Relaxed structures: WMoS4

Biaxial strain was applied to WMoS4 in the (0001) plane. Positive strain is tensile. The atoms and the rest of the lattice relaxed, so that the only stress is the imposed one.

WMoS4 (R3m), +1% biaxial strain in the (0001) plane, relaxed in PBE+D3(BJ) (VASP):
{"group": "R3m", "cell": {"a": 3.185, "c": 35.89}, "sites": [["Mo", "3a", 0, 0, 0.0002], ["S", "3a", 0, 0, 0.2902], ["S", "3a", 0, 0, 0.3767], ["S", "3a", 0, 0, 0.7899], ["S", "3a", 0, 0, 0.8769], ["W", "3a", 0, 0, 0.5001]]}

WMoS4 (R3m), +2% biaxial strain in the (0001) plane, relaxed in PBE+D3(BJ) (VASP):
{"group": "R3m", "cell": {"a": 3.217, "c": 35.711}, "sites": [["Mo", "3a", 0, 0, 0.0002], ["S", "3a", 0, 0, 0.2903], ["S", "3a", 0, 0, 0.3766], ["S", "3a", 0, 0, 0.79], ["S", "3a", 0, 0, 0.8769], ["W", "3a", 0, 0, 0.5001]]}

WMoS4 (R3m), +3% biaxial strain in the (0001) plane, relaxed in PBE+D3(BJ) (VASP):
{"group": "R3m", "cell": {"a": 3.249, "c": 35.534}, "sites": [["Mo", "3a", 0, 0, 0.0002], ["S", "3a", 0, 0, 0.2904], ["S", "3a", 0, 0, 0.3766], ["S", "3a", 0, 0, 0.79], ["S", "3a", 0, 0, 0.8768], ["W", "3a", 0, 0, 0.5001]]}

WMoS4 (R3m), +3% biaxial strain in the (0001) plane, other dimensions held, relaxed in PBE+D3(BJ) (VASP):
{"group": "R3m", "cell": {"a": 3.249, "c": 36.07}, "sites": [["Mo", "3a", 0, 0, 0.0001], ["S", "3a", 0, 0, 0.2909], ["S", "3a", 0, 0, 0.376], ["S", "3a", 0, 0, 0.7906], ["S", "3a", 0, 0, 0.8762], ["W", "3a", 0, 0, 0.5001]]}
